Trigonal Li4TaBiNbVO12 from first principles

Li4TaBiNbVO12 was modelled from Li2TaNbO6 (R3; itself made from LiNbO3 by substitution) by replacing 50% of the Ta by Bi in an ordered pattern, then replacing 50% of the Nb by V in an ordered pattern.

Method
Our DFT code relaxed the cell in PBEsol, with our DFT code's soft PAW datasets, plane waves to 420 eV, Gaussian smearing of 0.02 eV. That geometry also served for the hybrid HSEsol (VASP). A copy was also relaxed with the machine-learned potential MACE-MPA-0.

Computing times, on virtual CPUs of a shared Intel Xeon (Granite Rapids) server
Method | k-points | One run
PBEsol (our DFT code) | 4×4×4 | 65 s on 1 CPU
r2SCAN (VASP) | 4×4×4 | not given
HSEsol (VASP) | 2×2×2 | not given
MACE-MPA-0 | n/a | under 1 s on 1 CPU
One run is the wall time to compute the 20-atom cell from scratch, at fixed geometry with those k-points, plus any analysis of its bands, orbitals and charges, which differs between methods.

Spin-orbit coupling is left out of the properties listed below, though the crystal holds Bi.

Structure
data_Li4TaBiNbVO12
_symmetry_space_group_name_H-M 'R3'
_symmetry_Int_Tables_number 146
_cell_length_a 5.127
_cell_length_b 5.127
_cell_length_c 27.444
_cell_angle_alpha 90
_cell_angle_beta 90
_cell_angle_gamma 120
loop_
_atom_site_label
_atom_site_fract_x
_atom_site_fract_y
_atom_site_fract_z
Li1 0 0 0.3621
Li2 0 0 0.8602
Li3 0 0 0.1097
Li4 0 0 0.6027
O1 0.3253 0.2978 0.3027
O2 0.0073 0.6161 0.1353
O3 0.0435 0.378 0.2156
O4 0.3211 0.0373 0.0531
V1 0 0 0.4992
Nb1 0 0 0.0014
Bi1 0 0 0.2483
Ta1 0 0 0.7528

Stability
At 0 K, PBEsol finds no imaginary vibration at the zone centre. Its PBEsol energy of mixing from Li4TaBiNb2O12 and Li4TaBiV2O12 in the R3 structure is +4 meV/atom.

Properties
Band gap (eV): PBEsol gives 1.63, HSEsol gives 2.90
Formation energy (eV/atom): PBEsol gives −2.224
Volume per atom (Å³): PBEsol gives 10.41, MACE-MPA-0 gives 10.98
Bulk modulus (GPa): PBEsol gives 112, MACE-MPA-0 gives 100

In PBEsol the gap is indirect; the valence edge is mainly O p; the conduction edge is mainly O p and V d.